Magnetic moments of ErTb2FeP2 (Pnma)

The starting structure is that of Tb3NiSi2 (Pnma), with the Tb on one of its sites replaced by Er, Ni replaced by Fe, and Si replaced by P.

VASP relaxed the atoms and the lattice in PBE, with PBE PAW potentials (P, Fe_pv, Tb_3, Er_3), a 520 eV cutoff, Gaussian smearing of 0.1 eV and 3×7×3 k-points along the computed cell's own vectors. The spins are collinear and spin–orbit coupling is left out, so no moment has an orbital part. An atom's moment is the part within a sphere round it, so the atoms' moments needn't add up to the cell's.

Computing times, on virtual CPUs of a shared server
Method | k-points | Work | Runs | Total CPU time
PBE (VASP) | 3×7×3 | 1 cell of 24 atoms, relaxed | 5 | 8 h
A total includes any relaxation, mostly from another method's geometry, and further runs for band edges, spin states, other properties or references, whose cells and meshes can differ.

The 4f electrons of Tb are frozen in the core, as in Tb³⁺, so no computed moment includes theirs. By Hund's rules the free ion has 9 μB, from spin and orbit together, and a crystal's field can lower that. The 4f electrons of Er are frozen in the core, as in Er³⁺, so no computed moment includes theirs. By Hund's rules the free ion has 9 μB, from spin and orbit together, and a crystal's field can lower that. The PBE formation energy is against the pure elements, each relaxed by the same method, and has no fitted corrections. In a test on known compounds, such values lay typically 0.05 eV per atom from measured enthalpies, and over 0.18 in one case of ten. It doesn't show whether the crystal is stable against other compounds.

The crystal is orthorhombic (Pnma). Its 24-atom cell in JSON:
{"lattice_angstrom": [[10.8625, 0.0, 0.0], [0.0, 3.984, 0.0], [0.0, 0.0, 11.167]], "species": ["P", "P", "P", "P", "P", "P", "P", "P", "Fe", "Fe", "Fe", "Fe", "Tb", "Tb", "Tb", "Tb", "Tb", "Tb", "Tb", "Tb", "Er", "Er", "Er", "Er"], "fractional": [[0.9674, 0.25, 0.8155], [0.4674, 0.25, 0.6845], [0.0326, 0.75, 0.1845], [0.5326, 0.75, 0.3155], [0.8026, 0.25, 0.4884], [0.3026, 0.25, 0.0116], [0.1974, 0.75, 0.5116], [0.6974, 0.75, 0.9884], [0.6339, 0.25, 0.3569], [0.1339, 0.25, 0.1431], [0.3661, 0.75, 0.6431], [0.8661, 0.75, 0.8569], [0.8839, 0.25, 0.0607], [0.3839, 0.25, 0.4393], [0.1161, 0.75, 0.9393], [0.6161, 0.75, 0.5607], [0.5613, 0.25, 0.1228], [0.0613, 0.25, 0.3772], [0.4387, 0.75, 0.8772], [0.9387, 0.75, 0.6228], [0.7069, 0.25, 0.8041], [0.2069, 0.25, 0.6959], [0.2931, 0.75, 0.1959], [0.7931, 0.75, 0.3041]]}

Spin moments in μB, without the 4f electrons of Tb and Er, in the same order of atoms:
PBE: 0.00 0.00 0.00 0.00 0.00 0.00 0.00 0.00 0.00 0.00 0.00 0.00 0.00 0.00 0.00 0.00 0.00 0.00 0.00 0.00 0.00 0.00 0.00 0.00

Net spin moment of the 24-atom cell, without the 4f electrons of Tb and Er: PBE gives 0.00 μB
Formation energy: PBE gives −1.033 eV/atom
Volume: PBE gives 20.14 Å³ per atom

In PBE the state given has no atom with a moment of 0.1 μB or more, and no gap or one of under 0.1 eV. Its spins started with sizes of 3 μB on Fe. The crystal was first relaxed from a start with parallel spins, and two other patterns of signs were then tried at that geometry. Both ended with much the same moments as the first. An order that wasn't tried may lie lower. The relaxation kept the symmetry of the atoms and their starting spins. Any distortions of under 0.02 Å were then averaged out.